Relaxed structures: Ba2InTaO6

Biaxial strain was applied to Ba2InTaO6 in the (110) plane. Positive strain is tensile. The atoms and the rest of the lattice relaxed, so that the only stress is the imposed one.

Ba2InTaO6 (P4/mmm), -0.5% biaxial strain in the (110) plane, relaxed in PBEsol:
{"group": "Cmmm", "cell": {"a": 5.786, "b": 5.836, "c": 8.375}, "sites": [["Ba", "4k", 0, 0, 0.2698], ["In", "2c", 0, 0.5, 0.5], ["O", "4e", 0.25, 0.25, 0], ["O", "4f", 0.25, 0.25, 0.5], ["O", "4l", 0, 0.5, 0.2305], ["Ta", "2b", 0, 0.5, 0]]}

Ba2InTaO6 (P4/mmm), -1% biaxial strain in the (110) plane, relaxed in PBEsol:
{"group": "Cmmm", "cell": {"a": 5.757, "b": 5.856, "c": 8.333}, "sites": [["Ba", "4k", 0, 0, 0.2698], ["In", "2c", 0, 0.5, 0.5], ["O", "4e", 0.25, 0.25, 0], ["O", "4f", 0.25, 0.25, 0.5], ["O", "4l", 0, 0.5, 0.2312], ["Ta", "2b", 0, 0.5, 0]]}

Ba2InTaO6 (P4/mmm), -1.5% biaxial strain in the (110) plane, relaxed in PBEsol:
{"group": "Cmmm", "cell": {"a": 5.728, "b": 5.876, "c": 8.291}, "sites": [["Ba", "4k", 0, 0, 0.2698], ["In", "2c", 0, 0.5, 0.5], ["O", "4e", 0.25, 0.25, 0], ["O", "4f", 0.25, 0.25, 0.5], ["O", "4l", 0, 0.5, 0.2318], ["Ta", "2b", 0, 0.5, 0]]}

Ba2InTaO6 (P4/mmm), -1.5% biaxial strain in the (110) plane, other dimensions held, relaxed in PBEsol:
{"group": "Cmmm", "cell": {"a": 5.728, "b": 5.816, "c": 8.291}, "sites": [["Ba", "4k", 0, 0, 0.2698], ["In", "2c", 0, 0.5, 0.5], ["O", "4e", 0.25, 0.25, 0], ["O", "4f", 0.25, 0.25, 0.5], ["O", "4l", 0, 0.5, 0.2319], ["Ta", "2b", 0, 0.5, 0]]}
